Relaxed structures: MnAu3Al2

In MnAu3Al2, one Mn atom in 6 was replaced by Mo or Re. All runs used one cell of 36 atoms, in which the atoms and the lattice relaxed.

MnAu3Al2 (C2/m), spin-polarized, not the ground state, relaxed in PBEsol:
{"group": "C2/m", "cell": {"a": 4.364, "b": 13.167, "c": 6.569, "beta": 90.17}, "sites": [["Al", "2b", 0, 0.5, 0], ["Al", "2d", 0, 0.5, 0.5], ["Al", "4h", 0, 0.1636, 0.5], ["Au", "4i", 0, 0, 0.7566], ["Au", "8j", 0.0004, 0.3346, 0.7392], ["Mn", "4g", 0, 0.1708, 0]]}

Mo substituting for Mn in MnAu3Al2 (C2/m), 1 in 6, spin-polarized, not the ground state, relaxed in PBEsol (doubtful):
36
Lattice="-4.3365 0 6.5735 6.5338 -6.589 0.0202 6.5338 6.589 0.0202" pbc="T T T"
Mn 8.712 -2.37 0.027
Al 2.178 -0.008 0.007
Mo 8.712 2.425 0.027
Mn 6.606 -4.402 0.072
Al 10.95 0.149 0.116
Mn 6.835 4.207 0.124
Au 6.386 -2.099 1.521
Au 8.657 -0.026 1.506
Au 0.041 -0.046 1.631
Au 4.345 -0.042 1.61
Au 4.448 4.396 1.585
Au 4.445 -4.271 1.788
Au 2.258 2.11 1.807
Au 6.39 2.098 1.793
Au 2.294 -2.068 1.933
Al 8.634 -2.129 3.105
Al 8.702 2.146 3.145
Al 10.859 0.016 3.173
Al 6.544 -0.109 3.314
Al 0.01 2.188 3.293
Al 6.544 4.386 3.314
Al 4.453 -2.129 3.523
Al 2.228 0.016 3.455
Al 4.385 2.146 3.482
Au 4.26 4.521 4.674
Au 4.295 -4.479 4.8
Au 6.697 2.098 4.835
Au 2.108 2.318 4.82
Au 2.106 -2.193 5.022
Au -0.022 -0.046 4.956
Au 8.742 -0.042 5.018
Au 6.701 -2.099 5.106
Au 4.43 -0.026 5.121
Mn -0.282 -2.382 6.483
Al 2.137 0.149 6.511
Mn -0.052 2.187 6.536

Re substituting for Mn in MnAu3Al2 (C2/m), 1 in 6, spin-polarized, not the ground state, relaxed in PBEsol:
36
Lattice="-4.3689 0 6.5011 6.5621 -6.6833 0.0061 6.5621 6.6833 0.0061" pbc="T T T"
Mn 8.75 -2.473 0.008
Al 2.187 0.339 0.002
Re 8.75 2.175 0.008
Mn 6.67 4.099 0.042
Mn 6.702 -4.453 0.138
Al 6.701 0.336 0.092
Au 6.499 -2.117 1.53
Au 2.2 -1.971 1.538
Au -0.089 -0.122 1.496
Au 4.408 -0.096 1.483
Au 4.4 4.541 1.544
Au 8.793 -0.247 1.626
Au 4.567 -4.525 1.783
Au 6.097 2.221 1.893
Au 2.484 2.251 1.903
Al 8.668 2.286 2.627
Al 4.366 -2.194 3.201
Al 2.16 -0.048 3.23
Al 6.565 -4.42 3.259
Al 0.003 -2.158 3.253
Al 6.565 -0.068 3.259
Al -2.154 -0.048 3.275
Al 2.202 4.489 3.31
Al 4.462 2.286 3.89
Au 4.084 -4.433 4.608
Au 7.033 2.221 4.624
Au 2.001 2.158 4.729
Au 4.337 -0.247 4.891
Au 2.168 -2.142 4.968
Au 6.631 -2.117 4.987
Au 0.094 -0.122 5.009
Au 8.722 -0.096 5.034
Au 4.368 4.712 4.973
Al 6.429 0.336 6.425
Mn -0.134 2.231 6.373
Mn -0.102 -2.585 6.469
